Relaxed structures: Cd2Hg2STe3

Biaxial strain was applied to Cd2Hg2STe3 in the (0001) plane. Positive strain is tensile. Indices refer to the conventional cell of the ordered crystal (P3m1). The atoms and the rest of the lattice relaxed, so that the only stress is the imposed one.

Cd2Hg2STe3 (P3m1), relaxed in PBEsol (our DFT code):
{"group": "P3m1", "cell": {"a": 4.486, "c": 14.668}, "sites": [["Cd", "1a", 0, 0, 0.7674], ["Cd", "1c", "2/3", "1/3", 0.5066], ["Hg", "1a", 0, 0, 0.2457], ["Hg", "1c", "2/3", "1/3", 0.9821], ["S", "1a", 0, 0, 0.9391], ["Te", "1a", 0, 0, 0.4368], ["Te", "1c", "2/3", "1/3", 0.175], ["Te", "1c", "2/3", "1/3", 0.6972]]}

Cd2Hg2STe3 (P3m1), relaxed in LDA (VASP):
{"group": "P3m1", "cell": {"a": 4.444, "c": 14.537}, "sites": [["Cd", "1a", 0, 0, 0.7671], ["Cd", "1c", "2/3", "1/3", 0.5068], ["Hg", "1a", 0, 0, 0.246], ["Hg", "1c", "2/3", "1/3", 0.9819], ["S", "1a", 0, 0, 0.9391], ["Te", "1a", 0, 0, 0.437], ["Te", "1c", "2/3", "1/3", 0.1749], ["Te", "1c", "2/3", "1/3", 0.6972]]}

Cd2Hg2STe3 (P3m1), relaxed in rMS-RPBEl (VASP):
{"group": "P3m1", "cell": {"a": 4.558, "c": 14.882}, "sites": [["Cd", "1a", 0, 0, 0.766], ["Cd", "1c", "2/3", "1/3", 0.5057], ["Hg", "1a", 0, 0, 0.2455], ["Hg", "1c", "2/3", "1/3", 0.9858], ["S", "1a", 0, 0, 0.9384], ["Te", "1a", 0, 0, 0.4357], ["Te", "1c", "2/3", "1/3", 0.1768], ["Te", "1c", "2/3", "1/3", 0.6961]]}

Cd2Hg2STe3 (P3m1), relaxed in r2SCAN+D4+SOC (our DFT code):
{"group": "P3m1", "cell": {"a": 4.5, "c": 14.744}, "sites": [["Cd", "1a", 0, 0, 0.7681], ["Cd", "1c", "2/3", "1/3", 0.5064], ["Hg", "1a", 0, 0, 0.2454], ["Hg", "1c", "2/3", "1/3", 0.9828], ["S", "1a", 0, 0, 0.9398], ["Te", "1a", 0, 0, 0.4357], ["Te", "1c", "2/3", "1/3", 0.1749], ["Te", "1c", "2/3", "1/3", 0.697]]}

Cd2Hg2STe3 (P3m1), relaxed in PBE0-1/3+SOC (our DFT code):
{"group": "P3m1", "cell": {"a": 4.511, "c": 14.674}, "sites": [["Cd", "1a", 0, 0, 0.7664], ["Cd", "1c", "2/3", "1/3", 0.5044], ["Hg", "1a", 0, 0, 0.2447], ["Hg", "1c", "2/3", "1/3", 0.9873], ["S", "1a", 0, 0, 0.9394], ["Te", "1a", 0, 0, 0.4349], ["Te", "1c", "2/3", "1/3", 0.1768], ["Te", "1c", "2/3", "1/3", 0.6961]]}

Cd2Hg2STe3 (P3m1), relaxed in HSE06 (our DFT code):
{"group": "P3m1", "cell": {"a": 4.541, "c": 14.731}, "sites": [["Cd", "1a", 0, 0, 0.7658], ["Cd", "1c", "2/3", "1/3", 0.5047], ["Hg", "1a", 0, 0, 0.2452], ["Hg", "1c", "2/3", "1/3", 0.9867], ["S", "1a", 0, 0, 0.9386], ["Te", "1a", 0, 0, 0.4359], ["Te", "1c", "2/3", "1/3", 0.1769], ["Te", "1c", "2/3", "1/3", 0.6963]]}

Cd2Hg2STe3 (P3m1), relaxed in rev-vdW-DF2 (CP2K):
{"group": "P3m1", "cell": {"a": 4.576, "c": 14.973}, "sites": [["Cd", "1a", 0, 0, 0.7672], ["Cd", "1c", "2/3", "1/3", 0.5072], ["Hg", "1a", 0, 0, 0.2464], ["Hg", "1c", "2/3", "1/3", 0.9811], ["S", "1a", 0, 0, 0.9384], ["Te", "1a", 0, 0, 0.4378], ["Te", "1c", "2/3", "1/3", 0.1743], ["Te", "1c", "2/3", "1/3", 0.6976]]}

Cd2Hg2STe3 (P3m1), -1% biaxial strain in the (0001) plane, relaxed in r2SCAN (our DFT code):
{"group": "P3m1", "cell": {"a": 4.486, "c": 14.932}, "sites": [["Cd", "1a", 0, 0, 0.7681], ["Cd", "1c", "2/3", "1/3", 0.5074], ["Hg", "1a", 0, 0, 0.2469], ["Hg", "1c", "2/3", "1/3", 0.9836], ["S", "1a", 0, 0, 0.938], ["Te", "1a", 0, 0, 0.4357], ["Te", "1c", "2/3", "1/3", 0.1742], ["Te", "1c", "2/3", "1/3", 0.6961]]}

Cd2Hg2STe3 (P3m1), -1% biaxial strain in the (0001) plane, relaxed in PBEsol (our DFT code):
{"group": "P3m1", "cell": {"a": 4.441, "c": 14.787}, "sites": [["Cd", "1a", 0, 0, 0.7682], ["Cd", "1c", "2/3", "1/3", 0.5075], ["Hg", "1a", 0, 0, 0.2469], ["Hg", "1c", "2/3", "1/3", 0.983], ["S", "1a", 0, 0, 0.9384], ["Te", "1a", 0, 0, 0.4358], ["Te", "1c", "2/3", "1/3", 0.1741], ["Te", "1c", "2/3", "1/3", 0.6962]]}

Cd2Hg2STe3 (P3m1), -1% biaxial strain in the (0001) plane, relaxed in rMS-RPBEl (VASP):
{"group": "P3m1", "cell": {"a": 4.513, "c": 14.988}, "sites": [["Cd", "1a", 0, 0, 0.767], ["Cd", "1c", "2/3", "1/3", 0.5065], ["Hg", "1a", 0, 0, 0.2464], ["Hg", "1c", "2/3", "1/3", 0.9864], ["S", "1a", 0, 0, 0.9379], ["Te", "1a", 0, 0, 0.4347], ["Te", "1c", "2/3", "1/3", 0.1758], ["Te", "1c", "2/3", "1/3", 0.6953]]}

Cd2Hg2STe3 (P3m1), -1% biaxial strain in the (0001) plane, relaxed in r2SCAN+D4+SOC (our DFT code):
{"group": "P3m1", "cell": {"a": 4.455, "c": 14.863}, "sites": [["Cd", "1a", 0, 0, 0.769], ["Cd", "1c", "2/3", "1/3", 0.5073], ["Hg", "1a", 0, 0, 0.2465], ["Hg", "1c", "2/3", "1/3", 0.9836], ["S", "1a", 0, 0, 0.939], ["Te", "1a", 0, 0, 0.4347], ["Te", "1c", "2/3", "1/3", 0.174], ["Te", "1c", "2/3", "1/3", 0.6959]]}

Cd2Hg2STe3 (P3m1), -1% biaxial strain in the (0001) plane, relaxed in PBE0-1/3+SOC (our DFT code):
{"group": "P3m1", "cell": {"a": 4.466, "c": 14.787}, "sites": [["Cd", "1a", 0, 0, 0.7672], ["Cd", "1c", "2/3", "1/3", 0.5053], ["Hg", "1a", 0, 0, 0.2458], ["Hg", "1c", "2/3", "1/3", 0.988], ["S", "1a", 0, 0, 0.9387], ["Te", "1a", 0, 0, 0.434], ["Te", "1c", "2/3", "1/3", 0.1759], ["Te", "1c", "2/3", "1/3", 0.6952]]}

Cd2Hg2STe3 (P3m1), -1% biaxial strain in the (0001) plane, relaxed in HSE06 (our DFT code):
{"group": "P3m1", "cell": {"a": 4.495, "c": 14.847}, "sites": [["Cd", "1a", 0, 0, 0.7665], ["Cd", "1c", "2/3", "1/3", 0.5056], ["Hg", "1a", 0, 0, 0.2462], ["Hg", "1c", "2/3", "1/3", 0.9874], ["S", "1a", 0, 0, 0.9379], ["Te", "1a", 0, 0, 0.435], ["Te", "1c", "2/3", "1/3", 0.1759], ["Te", "1c", "2/3", "1/3", 0.6954]]}

Cd2Hg2STe3 (P3m1), -1% biaxial strain in the (0001) plane, relaxed in rev-vdW-DF2 (CP2K):
{"group": "P3m1", "cell": {"a": 4.53, "c": 15.095}, "sites": [["Cd", "1a", 0, 0, 0.7679], ["Cd", "1c", "2/3", "1/3", 0.508], ["Hg", "1a", 0, 0, 0.2475], ["Hg", "1c", "2/3", "1/3", 0.9821], ["S", "1a", 0, 0, 0.9377], ["Te", "1a", 0, 0, 0.4369], ["Te", "1c", "2/3", "1/3", 0.1734], ["Te", "1c", "2/3", "1/3", 0.6966]]}

Cd2Hg2STe3 (P3m1), -0.5% biaxial strain in the (0001) plane, relaxed in r2SCAN (our DFT code):
{"group": "P3m1", "cell": {"a": 4.509, "c": 14.873}, "sites": [["Cd", "1a", 0, 0, 0.7677], ["Cd", "1c", "2/3", "1/3", 0.5069], ["Hg", "1a", 0, 0, 0.2463], ["Hg", "1c", "2/3", "1/3", 0.9831], ["S", "1a", 0, 0, 0.9384], ["Te", "1a", 0, 0, 0.4362], ["Te", "1c", "2/3", "1/3", 0.1747], ["Te", "1c", "2/3", "1/3", 0.6966]]}

Cd2Hg2STe3 (P3m1), -0.5% biaxial strain in the (0001) plane, relaxed in PBEsol (our DFT code):
{"group": "P3m1", "cell": {"a": 4.463, "c": 14.727}, "sites": [["Cd", "1a", 0, 0, 0.7678], ["Cd", "1c", "2/3", "1/3", 0.5071], ["Hg", "1a", 0, 0, 0.2463], ["Hg", "1c", "2/3", "1/3", 0.9826], ["S", "1a", 0, 0, 0.9388], ["Te", "1a", 0, 0, 0.4363], ["Te", "1c", "2/3", "1/3", 0.1746], ["Te", "1c", "2/3", "1/3", 0.6967]]}

Cd2Hg2STe3 (P3m1), -0.5% biaxial strain in the (0001) plane, relaxed in rMS-RPBEl (VASP):
{"group": "P3m1", "cell": {"a": 4.535, "c": 14.935}, "sites": [["Cd", "1a", 0, 0, 0.7664], ["Cd", "1c", "2/3", "1/3", 0.5061], ["Hg", "1a", 0, 0, 0.246], ["Hg", "1c", "2/3", "1/3", 0.9861], ["S", "1a", 0, 0, 0.9381], ["Te", "1a", 0, 0, 0.4353], ["Te", "1c", "2/3", "1/3", 0.1763], ["Te", "1c", "2/3", "1/3", 0.6957]]}

Cd2Hg2STe3 (P3m1), -0.5% biaxial strain in the (0001) plane, relaxed in r2SCAN+D4+SOC (our DFT code):
{"group": "P3m1", "cell": {"a": 4.478, "c": 14.803}, "sites": [["Cd", "1a", 0, 0, 0.7685], ["Cd", "1c", "2/3", "1/3", 0.5068], ["Hg", "1a", 0, 0, 0.2459], ["Hg", "1c", "2/3", "1/3", 0.9832], ["S", "1a", 0, 0, 0.9394], ["Te", "1a", 0, 0, 0.4352], ["Te", "1c", "2/3", "1/3", 0.1745], ["Te", "1c", "2/3", "1/3", 0.6965]]}

Cd2Hg2STe3 (P3m1), -0.5% biaxial strain in the (0001) plane, relaxed in PBE0-1/3+SOC (our DFT code):
{"group": "P3m1", "cell": {"a": 4.488, "c": 14.73}, "sites": [["Cd", "1a", 0, 0, 0.7668], ["Cd", "1c", "2/3", "1/3", 0.5048], ["Hg", "1a", 0, 0, 0.2452], ["Hg", "1c", "2/3", "1/3", 0.9876], ["S", "1a", 0, 0, 0.9391], ["Te", "1a", 0, 0, 0.4344], ["Te", "1c", "2/3", "1/3", 0.1764], ["Te", "1c", "2/3", "1/3", 0.6957]]}

Cd2Hg2STe3 (P3m1), -0.5% biaxial strain in the (0001) plane, relaxed in HSE06 (our DFT code):
{"group": "P3m1", "cell": {"a": 4.518, "c": 14.789}, "sites": [["Cd", "1a", 0, 0, 0.7661], ["Cd", "1c", "2/3", "1/3", 0.5051], ["Hg", "1a", 0, 0, 0.2457], ["Hg", "1c", "2/3", "1/3", 0.9871], ["S", "1a", 0, 0, 0.9383], ["Te", "1a", 0, 0, 0.4355], ["Te", "1c", "2/3", "1/3", 0.1764], ["Te", "1c", "2/3", "1/3", 0.6958]]}

Cd2Hg2STe3 (P3m1), -0.5% biaxial strain in the (0001) plane, relaxed in rev-vdW-DF2 (CP2K):
{"group": "P3m1", "cell": {"a": 4.553, "c": 15.034}, "sites": [["Cd", "1a", 0, 0, 0.7676], ["Cd", "1c", "2/3", "1/3", 0.5076], ["Hg", "1a", 0, 0, 0.2469], ["Hg", "1c", "2/3", "1/3", 0.9816], ["S", "1a", 0, 0, 0.9381], ["Te", "1a", 0, 0, 0.4373], ["Te", "1c", "2/3", "1/3", 0.1739], ["Te", "1c", "2/3", "1/3", 0.6971]]}

Cd2Hg2STe3 (P3m1), +0.5% biaxial strain in the (0001) plane, relaxed in r2SCAN (our DFT code):
{"group": "P3m1", "cell": {"a": 4.554, "c": 14.758}, "sites": [["Cd", "1a", 0, 0, 0.7669], ["Cd", "1c", "2/3", "1/3", 0.5061], ["Hg", "1a", 0, 0, 0.2451], ["Hg", "1c", "2/3", "1/3", 0.9823], ["S", "1a", 0, 0, 0.9391], ["Te", "1a", 0, 0, 0.4372], ["Te", "1c", "2/3", "1/3", 0.1756], ["Te", "1c", "2/3", "1/3", 0.6976]]}

Cd2Hg2STe3 (P3m1), +0.5% biaxial strain in the (0001) plane, relaxed in PBEsol (our DFT code):
{"group": "P3m1", "cell": {"a": 4.508, "c": 14.609}, "sites": [["Cd", "1a", 0, 0, 0.767], ["Cd", "1c", "2/3", "1/3", 0.5062], ["Hg", "1a", 0, 0, 0.2452], ["Hg", "1c", "2/3", "1/3", 0.9817], ["S", "1a", 0, 0, 0.9395], ["Te", "1a", 0, 0, 0.4372], ["Te", "1c", "2/3", "1/3", 0.1755], ["Te", "1c", "2/3", "1/3", 0.6978]]}

Cd2Hg2STe3 (P3m1), +0.5% biaxial strain in the (0001) plane, relaxed in rMS-RPBEl (VASP):
{"group": "P3m1", "cell": {"a": 4.581, "c": 14.831}, "sites": [["Cd", "1a", 0, 0, 0.7656], ["Cd", "1c", "2/3", "1/3", 0.5052], ["Hg", "1a", 0, 0, 0.245], ["Hg", "1c", "2/3", "1/3", 0.9856], ["S", "1a", 0, 0, 0.9387], ["Te", "1a", 0, 0, 0.4362], ["Te", "1c", "2/3", "1/3", 0.1772], ["Te", "1c", "2/3", "1/3", 0.6965]]}

Cd2Hg2STe3 (P3m1), +0.5% biaxial strain in the (0001) plane, relaxed in r2SCAN+D4+SOC (our DFT code):
{"group": "P3m1", "cell": {"a": 4.523, "c": 14.685}, "sites": [["Cd", "1a", 0, 0, 0.7677], ["Cd", "1c", "2/3", "1/3", 0.5059], ["Hg", "1a", 0, 0, 0.2448], ["Hg", "1c", "2/3", "1/3", 0.9824], ["S", "1a", 0, 0, 0.9401], ["Te", "1a", 0, 0, 0.4362], ["Te", "1c", "2/3", "1/3", 0.1754], ["Te", "1c", "2/3", "1/3", 0.6975]]}

Cd2Hg2STe3 (P3m1), +0.5% biaxial strain in the (0001) plane, relaxed in PBE0-1/3+SOC (our DFT code):
{"group": "P3m1", "cell": {"a": 4.533, "c": 14.619}, "sites": [["Cd", "1a", 0, 0, 0.766], ["Cd", "1c", "2/3", "1/3", 0.504], ["Hg", "1a", 0, 0, 0.2442], ["Hg", "1c", "2/3", "1/3", 0.9868], ["S", "1a", 0, 0, 0.9397], ["Te", "1a", 0, 0, 0.4353], ["Te", "1c", "2/3", "1/3", 0.1773], ["Te", "1c", "2/3", "1/3", 0.6966]]}

Cd2Hg2STe3 (P3m1), +0.5% biaxial strain in the (0001) plane, relaxed in HSE06 (our DFT code):
{"group": "P3m1", "cell": {"a": 4.563, "c": 14.677}, "sites": [["Cd", "1a", 0, 0, 0.7654], ["Cd", "1c", "2/3", "1/3", 0.5043], ["Hg", "1a", 0, 0, 0.2446], ["Hg", "1c", "2/3", "1/3", 0.9863], ["S", "1a", 0, 0, 0.939], ["Te", "1a", 0, 0, 0.4363], ["Te", "1c", "2/3", "1/3", 0.1773], ["Te", "1c", "2/3", "1/3", 0.6967]]}

Cd2Hg2STe3 (P3m1), +0.5% biaxial strain in the (0001) plane, relaxed in rev-vdW-DF2 (CP2K):
{"group": "P3m1", "cell": {"a": 4.599, "c": 14.913}, "sites": [["Cd", "1a", 0, 0, 0.7668], ["Cd", "1c", "2/3", "1/3", 0.5068], ["Hg", "1a", 0, 0, 0.2459], ["Hg", "1c", "2/3", "1/3", 0.9806], ["S", "1a", 0, 0, 0.9388], ["Te", "1a", 0, 0, 0.4383], ["Te", "1c", "2/3", "1/3", 0.1747], ["Te", "1c", "2/3", "1/3", 0.6981]]}

Cd2Hg2STe3 (P3m1), +1% biaxial strain in the (0001) plane, relaxed in r2SCAN (our DFT code):
{"group": "P3m1", "cell": {"a": 4.577, "c": 14.701}, "sites": [["Cd", "1a", 0, 0, 0.7666], ["Cd", "1c", "2/3", "1/3", 0.5056], ["Hg", "1a", 0, 0, 0.2446], ["Hg", "1c", "2/3", "1/3", 0.9819], ["S", "1a", 0, 0, 0.9395], ["Te", "1a", 0, 0, 0.4376], ["Te", "1c", "2/3", "1/3", 0.176], ["Te", "1c", "2/3", "1/3", 0.6981]]}

Cd2Hg2STe3 (P3m1), +1% biaxial strain in the (0001) plane, relaxed in PBEsol (our DFT code):
{"group": "P3m1", "cell": {"a": 4.53, "c": 14.551}, "sites": [["Cd", "1a", 0, 0, 0.7666], ["Cd", "1c", "2/3", "1/3", 0.5057], ["Hg", "1a", 0, 0, 0.2446], ["Hg", "1c", "2/3", "1/3", 0.9813], ["S", "1a", 0, 0, 0.9399], ["Te", "1a", 0, 0, 0.4377], ["Te", "1c", "2/3", "1/3", 0.1759], ["Te", "1c", "2/3", "1/3", 0.6983]]}

Cd2Hg2STe3 (P3m1), +1% biaxial strain in the (0001) plane, relaxed in LDA (VASP):
{"group": "P3m1", "cell": {"a": 4.488, "c": 14.416}, "sites": [["Cd", "1a", 0, 0, 0.7663], ["Cd", "1c", "2/3", "1/3", 0.5058], ["Hg", "1a", 0, 0, 0.2448], ["Hg", "1c", "2/3", "1/3", 0.981], ["S", "1a", 0, 0, 0.94], ["Te", "1a", 0, 0, 0.438], ["Te", "1c", "2/3", "1/3", 0.1758], ["Te", "1c", "2/3", "1/3", 0.6983]]}

Cd2Hg2STe3 (P3m1), +1% biaxial strain in the (0001) plane, relaxed in rMS-RPBEl (VASP):
{"group": "P3m1", "cell": {"a": 4.604, "c": 14.781}, "sites": [["Cd", "1a", 0, 0, 0.7653], ["Cd", "1c", "2/3", "1/3", 0.5048], ["Hg", "1a", 0, 0, 0.2446], ["Hg", "1c", "2/3", "1/3", 0.9853], ["S", "1a", 0, 0, 0.939], ["Te", "1a", 0, 0, 0.4366], ["Te", "1c", "2/3", "1/3", 0.1776], ["Te", "1c", "2/3", "1/3", 0.697]]}

Cd2Hg2STe3 (P3m1), +1% biaxial strain in the (0001) plane, relaxed in r2SCAN+D4+SOC (our DFT code):
{"group": "P3m1", "cell": {"a": 4.545, "c": 14.628}, "sites": [["Cd", "1a", 0, 0, 0.7673], ["Cd", "1c", "2/3", "1/3", 0.5055], ["Hg", "1a", 0, 0, 0.2442], ["Hg", "1c", "2/3", "1/3", 0.982], ["S", "1a", 0, 0, 0.9405], ["Te", "1a", 0, 0, 0.4367], ["Te", "1c", "2/3", "1/3", 0.1758], ["Te", "1c", "2/3", "1/3", 0.698]]}

Cd2Hg2STe3 (P3m1), +1% biaxial strain in the (0001) plane, relaxed in PBE0-1/3+SOC (our DFT code):
{"group": "P3m1", "cell": {"a": 4.556, "c": 14.571}, "sites": [["Cd", "1a", 0, 0, 0.7658], ["Cd", "1c", "2/3", "1/3", 0.5037], ["Hg", "1a", 0, 0, 0.2437], ["Hg", "1c", "2/3", "1/3", 0.9862], ["S", "1a", 0, 0, 0.9401], ["Te", "1a", 0, 0, 0.4358], ["Te", "1c", "2/3", "1/3", 0.1776], ["Te", "1c", "2/3", "1/3", 0.6971]]}

Cd2Hg2STe3 (P3m1), +1% biaxial strain in the (0001) plane, relaxed in HSE06 (our DFT code):
{"group": "P3m1", "cell": {"a": 4.586, "c": 14.627}, "sites": [["Cd", "1a", 0, 0, 0.7651], ["Cd", "1c", "2/3", "1/3", 0.5039], ["Hg", "1a", 0, 0, 0.2441], ["Hg", "1c", "2/3", "1/3", 0.9858], ["S", "1a", 0, 0, 0.9393], ["Te", "1a", 0, 0, 0.4368], ["Te", "1c", "2/3", "1/3", 0.1777], ["Te", "1c", "2/3", "1/3", 0.6972]]}

Cd2Hg2STe3 (P3m1), +1% biaxial strain in the (0001) plane, relaxed in rev-vdW-DF2 (CP2K):
{"group": "P3m1", "cell": {"a": 4.622, "c": 14.854}, "sites": [["Cd", "1a", 0, 0, 0.7664], ["Cd", "1c", "2/3", "1/3", 0.5064], ["Hg", "1a", 0, 0, 0.2453], ["Hg", "1c", "2/3", "1/3", 0.9802], ["S", "1a", 0, 0, 0.9392], ["Te", "1a", 0, 0, 0.4388], ["Te", "1c", "2/3", "1/3", 0.1751], ["Te", "1c", "2/3", "1/3", 0.6986]]}

Cd2Hg2STe3 (P3m1), +1% biaxial strain in the (0001) plane, other dimensions held, relaxed in r2SCAN (our DFT code):
{"group": "P3m1", "cell": {"a": 4.577, "c": 14.815}, "sites": [["Cd", "1a", 0, 0, 0.7668], ["Cd", "1c", "2/3", "1/3", 0.506], ["Hg", "1a", 0, 0, 0.2451], ["Hg", "1c", "2/3", "1/3", 0.9826], ["S", "1a", 0, 0, 0.9388], ["Te", "1a", 0, 0, 0.4373], ["Te", "1c", "2/3", "1/3", 0.1758], ["Te", "1c", "2/3", "1/3", 0.6977]]}

Cd2Hg2STe3 (P3m1), +1% biaxial strain in the (0001) plane, other dimensions held, relaxed in PBEsol (our DFT code):
{"group": "P3m1", "cell": {"a": 4.53, "c": 14.668}, "sites": [["Cd", "1a", 0, 0, 0.7668], ["Cd", "1c", "2/3", "1/3", 0.5061], ["Hg", "1a", 0, 0, 0.2451], ["Hg", "1c", "2/3", "1/3", 0.982], ["S", "1a", 0, 0, 0.9392], ["Te", "1a", 0, 0, 0.4373], ["Te", "1c", "2/3", "1/3", 0.1757], ["Te", "1c", "2/3", "1/3", 0.6978]]}

Cd2Hg2STe3 (P3m1), +1% biaxial strain in the (0001) plane, other dimensions held, relaxed in rMS-RPBEl (VASP):
{"group": "P3m1", "cell": {"a": 4.604, "c": 14.881}, "sites": [["Cd", "1a", 0, 0, 0.7654], ["Cd", "1c", "2/3", "1/3", 0.5052], ["Hg", "1a", 0, 0, 0.245], ["Hg", "1c", "2/3", "1/3", 0.9858], ["S", "1a", 0, 0, 0.9383], ["Te", "1a", 0, 0, 0.4363], ["Te", "1c", "2/3", "1/3", 0.1774], ["Te", "1c", "2/3", "1/3", 0.6966]]}

Cd2Hg2STe3 (P3m1), +1% biaxial strain in the (0001) plane, other dimensions held, relaxed in r2SCAN+D4+SOC (our DFT code):
{"group": "P3m1", "cell": {"a": 4.545, "c": 14.744}, "sites": [["Cd", "1a", 0, 0, 0.7675], ["Cd", "1c", "2/3", "1/3", 0.5059], ["Hg", "1a", 0, 0, 0.2447], ["Hg", "1c", "2/3", "1/3", 0.9826], ["S", "1a", 0, 0, 0.9398], ["Te", "1a", 0, 0, 0.4363], ["Te", "1c", "2/3", "1/3", 0.1756], ["Te", "1c", "2/3", "1/3", 0.6975]]}

Cd2Hg2STe3 (P3m1), +1% biaxial strain in the (0001) plane, other dimensions held, relaxed in PBE0-1/3+SOC (our DFT code):
{"group": "P3m1", "cell": {"a": 4.556, "c": 14.674}, "sites": [["Cd", "1a", 0, 0, 0.7659], ["Cd", "1c", "2/3", "1/3", 0.5039], ["Hg", "1a", 0, 0, 0.2442], ["Hg", "1c", "2/3", "1/3", 0.9871], ["S", "1a", 0, 0, 0.9395], ["Te", "1a", 0, 0, 0.4353], ["Te", "1c", "2/3", "1/3", 0.1775], ["Te", "1c", "2/3", "1/3", 0.6966]]}

Cd2Hg2STe3 (P3m1), +1% biaxial strain in the (0001) plane, other dimensions held, relaxed in HSE06 (our DFT code):
{"group": "P3m1", "cell": {"a": 4.586, "c": 14.734}, "sites": [["Cd", "1a", 0, 0, 0.7653], ["Cd", "1c", "2/3", "1/3", 0.5042], ["Hg", "1a", 0, 0, 0.2446], ["Hg", "1c", "2/3", "1/3", 0.9866], ["S", "1a", 0, 0, 0.9387], ["Te", "1a", 0, 0, 0.4364], ["Te", "1c", "2/3", "1/3", 0.1775], ["Te", "1c", "2/3", "1/3", 0.6967]]}

Cd2Hg2STe3 (P3m1), +1% biaxial strain in the (0001) plane, other dimensions held, relaxed in rev-vdW-DF2 (CP2K):
{"group": "P3m1", "cell": {"a": 4.622, "c": 14.973}, "sites": [["Cd", "1a", 0, 0, 0.7665], ["Cd", "1c", "2/3", "1/3", 0.5067], ["Hg", "1a", 0, 0, 0.2459], ["Hg", "1c", "2/3", "1/3", 0.981], ["S", "1a", 0, 0, 0.9384], ["Te", "1a", 0, 0, 0.4384], ["Te", "1c", "2/3", "1/3", 0.175], ["Te", "1c", "2/3", "1/3", 0.6981]]}
